Magnetic moments of Pb2MnB2O6 (P21/c)

The starting structure is that of Sr2CuB2O6 (P21/c), with Cu replaced by Mn, and Sr replaced by Pb.

Method
VASP relaxed the atoms and the lattice in PBE+U, with PBE PAW potentials (B, O, Mn_pv, Pb_d), a 520 eV cutoff, Gaussian smearing of 0.05 eV, U = 3.9 eV on Mn d and 5×3×4 k-points along the computed cell's own vectors. r2SCAN was run once at that geometry, with no U, from the same starting spins. The spins are collinear and spin–orbit coupling is left out, so no moment has an orbital part. An atom's moment is the part within a sphere round it, so the atoms' moments needn't add up to the cell's. In a test, such moments on V to Ni lay typically 0.2 to 0.4 μB from measured ordered moments. In a test, a search of spin orders like the one below ended with antiparallel spins for three in four known antiferromagnets, and with parallel ones for seven in eight ferromagnets.

Computing times, on virtual CPUs of a shared server
Method | k-points | Work | Runs | Total CPU time
PBE+U (VASP) | 5×3×4 | 1 cell of 22 atoms, relaxed | 5 | 2 h
r2SCAN (VASP) | 5×3×4 | 1 cell of 22 atoms, fixed geometry | 1 | 54 min
A total includes any relaxation, mostly from another method's geometry, and further runs for band edges, spin states, other properties or references, whose cells and meshes can differ.

The PBE+U formation energy is against the pure elements, each relaxed by the same method but with no U on Mn. It includes the fitted corrections of Wang et al. (2021) that the Materials Project uses: −0.687 eV for each O and −1.668 eV for each Mn. In a test on known compounds, such values lay typically 0.05 eV per atom from measured enthalpies, and over 0.18 in one case of ten. It doesn't show whether the crystal is stable against other compounds.

Structure
The crystal is monoclinic (P21/c). Its 22-atom cell in JSON:
{"lattice_angstrom": [[5.6421, 0.0, -0.0808], [0.0, 9.3167, 0.0], [-2.7841, 0.0, 5.8674]], "species": ["B", "B", "B", "B", "O", "O", "O", "O", "O", "O", "O", "O", "O", "O", "O", "O", "Mn", "Mn", "Pb", "Pb", "Pb", "Pb"], "fractional": [[0.249, 0.2515, 0.8541], [0.751, 0.7485, 0.1459], [0.249, 0.2485, 0.3541], [0.751, 0.7515, 0.6459], [0.9833, 0.6817, 0.684], [0.0167, 0.1817, 0.816], [0.5079, 0.6812, 0.5649], [0.5079, 0.8188, 0.0649], [0.4921, 0.1812, 0.9351], [0.4921, 0.3188, 0.4351], [0.753, 0.6016, 0.191], [0.247, 0.1016, 0.309], [0.247, 0.3984, 0.809], [0.753, 0.8984, 0.691], [0.9833, 0.8183, 0.184], [0.0167, 0.3183, 0.316], [0.0, 0.5, 0.5], [0.0, 0.0, 0.0], [0.2901, 0.6195, 0.1371], [0.7099, 0.1195, 0.3629], [0.7099, 0.3805, 0.8629], [0.2901, 0.8805, 0.6371]]}

Spin moments in μB, in the same order of atoms:
PBE+U: 0.00 0.00 0.00 0.00 0.01 −0.01 0.00 0.00 0.00 0.00 0.02 −0.02 0.02 −0.02 −0.01 0.01 4.61 −4.61 0.00 0.00 0.00 0.00
r2SCAN: 0.00 0.00 0.00 0.00 0.02 −0.02 0.00 0.00 0.00 0.00 0.03 −0.03 0.03 −0.03 −0.02 0.02 4.52 −4.52 0.00 0.00 0.00 0.00

Results
Net spin moment of the 22-atom cell: PBE+U gives 0.00 μB, r2SCAN gives 0.00 μB
Formation energy: PBE+U gives −2.221 eV/atom
Volume: PBE+U gives 13.92 Å³ per atom

In PBE+U the state given has antiparallel spins that cancel, and a gap at the computed k-points. Its spins started with sizes of 5 μB on Mn. The crystal was first relaxed from a start with parallel spins, and one other pattern of signs was then tried at that geometry. That lay 2 meV per atom of Mn below the first state, so it was relaxed in its turn and is the one given. The first had parallel spins, with a net moment of 10.00 μB for this cell. So small a difference leaves the true order open. The relaxation kept the symmetry of the atoms and their starting spins. Any distortions of under 0.02 Å were then averaged out.